Relaxed structures: CaCu3S3

In CaCu3S3, one Ca atom in 8 was replaced by Sc, Sr or Ba. All runs used one cell of 56 atoms, in which the atoms and the lattice relaxed.

CaCu3S3 (R-3), relaxed in HISS:
{"group": "R-3", "cell": {"a": 6.637, "c": 19.967}, "sites": [["Ca", "6c", 0, 0, 0.1663], ["Cu", "18f", 0.0012, 0.3286, 0.6229], ["S", "18f", 0.0011, 0.3383, 0.4111]]}

CaCu3S3 (R-3), relaxed in HSE06:
{"group": "R-3", "cell": {"a": 6.652, "c": 19.966}, "sites": [["Ca", "6c", 0, 0, 0.1663], ["Cu", "18f", 0.0012, 0.671, 0.6231], ["S", "18f", 0.0011, 0.6638, 0.4114]]}

Sc substituting for Ca in CaCu3S3 (R-3), 1 in 8, relaxed in r2SCAN:
{"group": "R3", "cell": {"a": 13.204, "c": 19.621}, "sites": [["Ca", "3a", 0, 0, 0.835], ["Ca", "9b", 0, 0.4992, 0.1666], ["Ca", "9b", 0.1666, 0.831, 0.1665], ["Cu", "9b", 0.0003, 0.3292, 0.288], ["Cu", "9b", 0.0005, 0.1651, 0.375], ["Cu", "9b", 0.0005, 0.834, 0.2873], ["Cu", "9b", 0.0013, 0.8345, 0.6235], ["Cu", "9b", 0.002, 0.1661, 0.0454], ["Cu", "9b", 0.0046, 0.6694, 0.7116], ["Cu", "9b", 0.1663, 0.1649, 0.958], ["Cu", "9b", 0.1671, 0.4987, 0.3778], ["S", "9b", 0.0014, 0.1679, 0.9234], ["S", "9b", 0.0018, 0.8346, 0.746], ["S", "9b", 0.0022, 0.6678, 0.5897], ["S", "9b", 0.0029, 0.3354, 0.0765], ["S", "9b", 0.1616, 0.0008, 0.2482], ["S", "9b", 0.1629, 0.161, 0.0845], ["S", "9b", 0.1658, 0.6671, 0.076], ["S", "9b", 0.1665, 0.4988, 0.2554], ["Sc", "3a", 0, 0, 0.1663]]}

Sc substituting for Ca in CaCu3S3 (R-3), 1 in 8, relaxed in PBEsol:
{"group": "R3", "cell": {"a": 13.067, "c": 19.348}, "sites": [["Ca", "3a", 0, 0, 0.8352], ["Ca", "9b", 0.0001, 0.4992, 0.1666], ["Ca", "9b", 0.1666, 0.8308, 0.1663], ["Cu", "9b", 0, 0.1665, 0.3737], ["Cu", "9b", 0.0012, 0.8329, 0.6241], ["Cu", "9b", 0.0018, 0.3311, 0.2884], ["Cu", "9b", 0.0019, 0.8358, 0.2874], ["Cu", "9b", 0.0025, 0.6677, 0.7111], ["Cu", "9b", 0.0034, 0.1659, 0.0454], ["Cu", "9b", 0.1665, 0.1637, 0.9593], ["Cu", "9b", 0.1678, 0.003, 0.7106], ["S", "9b", 0.0004, 0.6691, 0.9225], ["S", "9b", 0.0016, 0.3341, 0.077], ["S", "9b", 0.0026, 0.169, 0.9231], ["S", "9b", 0.003, 0.8345, 0.7466], ["S", "9b", 0.1635, 0.0022, 0.2478], ["S", "9b", 0.1648, 0.1614, 0.0849], ["S", "9b", 0.1663, 0.1662, 0.4097], ["S", "9b", 0.1663, 0.001, 0.5882], ["Sc", "3a", 0, 0, 0.1663]]}

Sc substituting for Ca in CaCu3S3 (R-3), 1 in 8, relaxed in HSE06:
{"group": "R3", "cell": {"a": 13.31, "c": 19.678}, "sites": [["Ca", "3a", 0, 0, 0.835], ["Ca", "9b", 0.1656, 0.3334, 0.4998], ["Ca", "9b", 0.1662, 0.8311, 0.1666], ["Cu", "9b", 0.0008, 0.1634, 0.3754], ["Cu", "9b", 0.0011, 0.1669, 0.0449], ["Cu", "9b", 0.0015, 0.836, 0.6237], ["Cu", "9b", 0.0054, 0.338, 0.9549], ["Cu", "9b", 0.0059, 0.6711, 0.7114], ["Cu", "9b", 0.1658, 0.1654, 0.9576], ["Cu", "9b", 0.1658, 0.6676, 0.9546], ["Cu", "9b", 0.1659, 0.4982, 0.3777], ["S", "9b", 0.0003, 0.1594, 0.2475], ["S", "9b", 0.0005, 0.1672, 0.923], ["S", "9b", 0.0007, 0.8349, 0.7462], ["S", "9b", 0.0028, 0.6694, 0.5895], ["S", "9b", 0.0045, 0.337, 0.0767], ["S", "9b", 0.1609, 0.1601, 0.0852], ["S", "9b", 0.1646, 0.6674, 0.0765], ["S", "9b", 0.1653, 0.4974, 0.2551], ["Sc", "3a", 0, 0, 0.1663]]}

Sr substituting for Ca in CaCu3S3 (R-3), 1 in 8, relaxed in r2SCAN:
{"group": "R3", "cell": {"a": 13.224, "c": 20.016}, "sites": [["Ca", "3a", 0, 0, 0.8327], ["Ca", "9b", 0.1661, 0.3337, 0.1671], ["Ca", "9b", 0.1663, 0.8329, 0.4998], ["Cu", "9b", 0.0002, 0.167, 0.3791], ["Cu", "9b", 0.0015, 0.1681, 0.7104], ["Cu", "9b", 0.0019, 0.8336, 0.9542], ["Cu", "9b", 0.0025, 0.3337, 0.624], ["Cu", "9b", 0.0027, 0.6694, 0.3762], ["Cu", "9b", 0.1662, 0.6674, 0.9579], ["Cu", "9b", 0.1669, 0.1656, 0.6226], ["Cu", "9b", 0.1674, 0.4985, 0.709], ["S", "9b", 0.0009, 0.1695, 0.2592], ["S", "9b", 0.0011, 0.3338, 0.7453], ["S", "9b", 0.0012, 0.6676, 0.2549], ["S", "9b", 0.0014, 0.1676, 0.5891], ["S", "9b", 0.0024, 0.8317, 0.0743], ["S", "9b", 0.1667, 0.6669, 0.0788], ["S", "9b", 0.1667, 0.1651, 0.7438], ["S", "9b", 0.1674, 0.0018, 0.9215], ["Sr", "3a", 0, 0, 0.1666]]}

Sr substituting for Ca in CaCu3S3 (R-3), 1 in 8, relaxed in PBEsol:
{"group": "R3", "cell": {"a": 13.086, "c": 19.75}, "sites": [["Ca", "3a", 0, 0, 0.8326], ["Ca", "9b", 0.166, 0.3335, 0.1671], ["Ca", "9b", 0.1663, 0.8329, 0.4998], ["Cu", "9b", 0.0001, 0.1665, 0.7096], ["Cu", "9b", 0.0002, 0.1685, 0.3784], ["Cu", "9b", 0.0003, 0.8335, 0.9549], ["Cu", "9b", 0.0007, 0.8338, 0.292], ["Cu", "9b", 0.001, 0.3368, 0.2915], ["Cu", "9b", 0.0014, 0.6642, 0.0421], ["Cu", "9b", 0.1663, 0.6678, 0.29], ["Cu", "9b", 0.1668, 0.0007, 0.0415], ["S", "9b", 0.0011, 0.8306, 0.0747], ["S", "9b", 0.0011, 0.6667, 0.9212], ["S", "9b", 0.0012, 0.1662, 0.5886], ["S", "9b", 0.0023, 0.3337, 0.7457], ["S", "9b", 0.1639, 0.4968, 0.9253], ["S", "9b", 0.1657, 0.1655, 0.4125], ["S", "9b", 0.1664, 0.4993, 0.5877], ["S", "9b", 0.1668, 0.1665, 0.7442], ["Sr", "3a", 0, 0, 0.1666]]}

Sr substituting for Ca in CaCu3S3 (R-3), 1 in 8, relaxed in HSE06:
{"group": "R3", "cell": {"a": 13.32, "c": 20.097}, "sites": [["Ca", "3a", 0, 0, 0.8329], ["Ca", "9b", 0.1662, 0.334, 0.1672], ["Ca", "9b", 0.1663, 0.8329, 0.4996], ["Cu", "9b", 0.0003, 0.1659, 0.3784], ["Cu", "9b", 0.0021, 0.3349, 0.6241], ["Cu", "9b", 0.0028, 0.6681, 0.3761], ["Cu", "9b", 0.0029, 0.1696, 0.7102], ["Cu", "9b", 0.0033, 0.8337, 0.9548], ["Cu", "9b", 0.1657, 0.1641, 0.6229], ["Cu", "9b", 0.1663, 0.6684, 0.9581], ["Cu", "9b", 0.168, 0.4976, 0.7088], ["S", "9b", 0.0001, 0.3341, 0.7454], ["S", "9b", 0.0017, 0.1689, 0.5889], ["S", "9b", 0.0019, 0.1694, 0.2586], ["S", "9b", 0.0024, 0.6675, 0.2548], ["S", "9b", 0.0038, 0.8327, 0.0748], ["S", "9b", 0.1655, 0.6669, 0.0788], ["S", "9b", 0.1666, 0.1638, 0.7441], ["S", "9b", 0.1675, 0.0032, 0.9214], ["Sr", "3a", 0, 0, 0.1665]]}

Ba substituting for Ca in CaCu3S3 (R-3), 1 in 8, relaxed in r2SCAN:
{"group": "R3", "cell": {"a": 13.235, "c": 20.203}, "sites": [["Ba", "3a", 0, 0, 0.1666], ["Ca", "3a", 0, 0, 0.8316], ["Ca", "9b", 0.1653, 0.334, 0.1675], ["Ca", "9b", 0.1658, 0.8323, 0.4997], ["Cu", "9b", 0.0001, 0.168, 0.3813], ["Cu", "9b", 0.0005, 0.6614, 0.042], ["Cu", "9b", 0.003, 0.1691, 0.7103], ["Cu", "9b", 0.0031, 0.8334, 0.9519], ["Cu", "9b", 0.0055, 0.3337, 0.6251], ["Cu", "9b", 0.1662, 0.6677, 0.9603], ["Cu", "9b", 0.1676, 0.1652, 0.6223], ["Cu", "9b", 0.1679, 0.4973, 0.7068], ["S", "9b", 0.0005, 0.6645, 0.9209], ["S", "9b", 0.0014, 0.1727, 0.2636], ["S", "9b", 0.0026, 0.168, 0.5893], ["S", "9b", 0.0029, 0.3342, 0.7462], ["S", "9b", 0.0043, 0.8299, 0.07], ["S", "9b", 0.1667, 0.1666, 0.4133], ["S", "9b", 0.1672, 0.1641, 0.7429], ["S", "9b", 0.1678, 0.003, 0.9205]]}

Ba substituting for Ca in CaCu3S3 (R-3), 1 in 8, relaxed in PBEsol:
{"group": "R3", "cell": {"a": 13.095, "c": 19.933}, "sites": [["Ba", "3a", 0, 0, 0.1667], ["Ca", "3a", 0, 0, 0.8316], ["Ca", "9b", 0.1651, 0.3337, 0.1675], ["Ca", "9b", 0.1658, 0.8323, 0.4998], ["Cu", "9b", 0.0002, 0.1693, 0.3807], ["Cu", "9b", 0.0004, 0.8336, 0.2942], ["Cu", "9b", 0.0009, 0.3396, 0.2926], ["Cu", "9b", 0.0014, 0.1674, 0.7093], ["Cu", "9b", 0.0015, 0.6616, 0.0412], ["Cu", "9b", 0.0016, 0.8333, 0.9526], ["Cu", "9b", 0.1667, 0.6689, 0.2898], ["Cu", "9b", 0.1679, 0.4988, 0.7061], ["S", "9b", 0.0002, 0.1724, 0.2629], ["S", "9b", 0.0011, 0.6695, 0.254], ["S", "9b", 0.0024, 0.1667, 0.5889], ["S", "9b", 0.003, 0.829, 0.0707], ["S", "9b", 0.0041, 0.334, 0.7464], ["S", "9b", 0.1657, 0.1655, 0.4136], ["S", "9b", 0.1671, 0.1654, 0.7433], ["S", "9b", 0.1672, 0.4989, 0.5868]]}

Ba substituting for Ca in CaCu3S3 (R-3), 1 in 8, relaxed in HISS:
{"group": "R3", "cell": {"a": 13.304, "c": 20.273}, "sites": [["Ba", "3a", 0, 0, 0.1665], ["Ca", "3a", 0, 0, 0.832], ["Ca", "9b", 0.1658, 0.3348, 0.1676], ["Ca", "9b", 0.1659, 0.8324, 0.4996], ["Cu", "9b", 0.0051, 0.3359, 0.6248], ["Cu", "9b", 0.0054, 0.8334, 0.9526], ["Cu", "9b", 0.0054, 0.6705, 0.3756], ["Cu", "9b", 0.0055, 0.1717, 0.7105], ["Cu", "9b", 0.1656, 0.1628, 0.6225], ["Cu", "9b", 0.1659, 0, 0.3802], ["Cu", "9b", 0.1665, 0.6694, 0.9602], ["Cu", "9b", 0.1692, 0.496, 0.7069], ["S", "9b", 0.0017, 0.3348, 0.7459], ["S", "9b", 0.0028, 0.1728, 0.2627], ["S", "9b", 0.0031, 0.17, 0.5893], ["S", "9b", 0.0039, 0.6692, 0.2544], ["S", "9b", 0.0063, 0.8312, 0.0708], ["S", "9b", 0.1651, 0.6667, 0.0797], ["S", "9b", 0.1672, 0.1621, 0.7431], ["S", "9b", 0.1678, 0.005, 0.9208]]}

Ba substituting for Ca in CaCu3S3 (R-3), 1 in 8, relaxed in HSE06:
{"group": "R3", "cell": {"a": 13.334, "c": 20.269}, "sites": [["Ba", "3a", 0, 0, 0.1666], ["Ca", "3a", 0, 0, 0.832], ["Ca", "9b", 0.1657, 0.3347, 0.1676], ["Ca", "9b", 0.1659, 0.8324, 0.4996], ["Cu", "9b", 0.0001, 0.1668, 0.3801], ["Cu", "9b", 0.0045, 0.1707, 0.7102], ["Cu", "9b", 0.0045, 0.8333, 0.9528], ["Cu", "9b", 0.005, 0.3351, 0.6249], ["Cu", "9b", 0.0053, 0.671, 0.3755], ["Cu", "9b", 0.1664, 0.1636, 0.6228], ["Cu", "9b", 0.1665, 0.6685, 0.9604], ["Cu", "9b", 0.169, 0.4967, 0.7067], ["S", "9b", 0.002, 0.3347, 0.7461], ["S", "9b", 0.0023, 0.1727, 0.2625], ["S", "9b", 0.003, 0.1694, 0.5891], ["S", "9b", 0.0035, 0.6692, 0.2542], ["S", "9b", 0.0058, 0.8309, 0.071], ["S", "9b", 0.1655, 0.6667, 0.0799], ["S", "9b", 0.1671, 0.1627, 0.7433], ["S", "9b", 0.1678, 0.0044, 0.9205]]}
